Relaxed structures: Hf2Ta3NbN6

In Hf2Ta3NbN6, every Hf atom was replaced by Ti or Zr. Each began in the structure of Hf2Ta3NbN6, and the atoms and the lattice relaxed within its symmetry.

Ti2Ta3NbN6 (P-6m2), held on the lattice of Hf2Ta3NbN6, relaxed in PBEsol:
{"group": "P-6m2", "cell": {"a": 2.992, "c": 16.597}, "sites": [["N", "2g", 0, 0, 0.0853], ["N", "2g", 0, 0, 0.2534], ["N", "2g", 0, 0, 0.4168], ["Nb", "1f", "2/3", "1/3", 0.5], ["Ta", "1c", "1/3", "2/3", 0], ["Ta", "2i", "2/3", "1/3", 0.1722], ["Ti", "2h", "1/3", "2/3", 0.3365]]}
